Crystal record: AgCu3In (P-1)

The starting structure is a calculated one from the Alexandria database (agm005918154).

We optimised the atoms and lattice with plane-wave PBEsol in our DFT code, keeping the symmetry. We then ran the hybrid HSE06 (our DFT code) and the hybrid HSEsol (our DFT code) on the result. For comparison we relaxed it with the machine-learned potential PET-OMat-S.

Computing times, on virtual CPUs of a shared AMD EPYC server
Method | k-points | One run
PBEsol (our DFT code) | 7×7×6 | 2.2 min on 1 CPU
r2SCAN (VASP) | 7×7×6 | not given
HSE06 (our DFT code) | 7×7×6 | 1.7 min on 8 CPUs
HSEsol (our DFT code) | 7×7×6 | 1.8 min on 8 CPUs
PET-OMat-S | n/a | under 1 s on 1 CPU
One run is the wall time to compute the 10-atom cell from scratch, at fixed geometry with those k-points, plus any analysis of its bands, orbitals and charges, which differs between methods.

HSE06 tends to make a metal's bands too wide and its moments too large, so a GGA is often nearer to measurement. HSEsol tends to make a metal's bands too wide and its moments too large, so a GGA is often nearer to measurement. HSEsol is HSE06's screened hybrid on PBEsol in place of PBE. The density of states is a broadened average over interpolated bands, and can be 20% or more from the value at the Fermi level itself.

data_AgCu3In
_symmetry_space_group_name_H-M 'P-1'
_symmetry_Int_Tables_number 2
_cell_length_a 4.826
_cell_length_b 4.954
_cell_length_c 6.697
_cell_angle_alpha 68.89
_cell_angle_beta 76.89
_cell_angle_gamma 89.35
loop_
_atom_site_label
_atom_site_fract_x
_atom_site_fract_y
_atom_site_fract_z
Cu1 0 0 0
Cu2 0.5 0 0
Cu3 0.154 0.1084 0.2989
Cu4 0.1598 0.6016 0.2997
Ag1 0.7148 0.4379 0.1231
In1 0.3652 0.1964 0.6093

At 0 K, PBEsol finds no imaginary vibration at the zone centre. In PBEsol it is unstable against its elements.

Property | Method and value
Formation energy (eV/atom) | PBEsol gives 0.039, PET-OMat-S gives 0.041
Volume per atom (Å³) | PBEsol gives 14.50, PET-OMat-S gives 15.32
Bulk modulus (GPa) | PBEsol gives 119, PET-OMat-S gives 93
Density of states at E_F (states/eV per atom) | PBEsol gives 0.28, HSE06 gives 0.22, HSEsol gives 0.22
Shear modulus (GPa) | PBEsol gives 34, PET-OMat-S gives 26
Debye temperature from elasticity (K) | PBEsol gives 263, PET-OMat-S gives 229

It has no band gap in PBEsol. It has none in HSE06 or HSEsol either.